Trigonal InGaAl2Sb4 from first principles

The starting structure is that of InAlSb2 (R3m), with 1/2 of the In replaced by Ga in one ordered arrangement.

PBEsol: plane-wave DFT (VASP), gave the structure
PET-MAD-S 1.6: machine-learned potential, relaxed for itself

Computing times, on virtual CPUs of a shared server
Method | k-points | One run
PBEsol (VASP) | 7×7×7 | 3.6 min on 1 CPU
PET-MAD-S 1.6 | n/a | under 1 s on 1 CPU
One run is the wall time to compute the 8-atom cell from scratch, at fixed geometry with those k-points, plus any analysis of its bands, orbitals and charges, which differs between methods.

The crystal is trigonal (R3m). Its primitive cell in POSCAR format:
InGaAl2Sb4
1.0
2.207 3.8227 0
-2.207 3.8227 0
0 -2.5485 14.42
Al Ga In Sb
2 1 1 4
Direct
0.4981 0.4981 0.4943
0.0023 0.0023 0.0068
0.75 0.75 0.2501
0.2495 0.2495 0.7484
0.9407 0.9407 0.8222
0.6887 0.6887 0.066
0.4363 0.4363 0.3089
0.1844 0.1844 0.5533

Al has 4 Sb at 2.66 to 2.69 Å; In has 4 Sb at 2.76 to 2.81 Å; Ga has 4 Sb at 2.66 to 2.69 Å.

At 0 K, PBEsol finds no imaginary vibration at the zone centre.

Band gap (eV): PBEsol gives 0.06
Formation energy (eV/atom): PBEsol gives −0.090, PET-MAD-S 1.6 gives −0.236
Volume per atom (Å³): PBEsol gives 30.41, PET-MAD-S 1.6 gives 30.67
Bulk modulus (GPa): PBEsol gives 50, PET-MAD-S 1.6 gives 48
Shear modulus (GPa): PBEsol gives 26, PET-MAD-S 1.6 gives 25
Highest TO phonon at Γ (cm⁻¹): PBEsol gives 319, PET-MAD-S 1.6 gives 319

The PBEsol gap is so narrow that the bands may be crossed or inverted.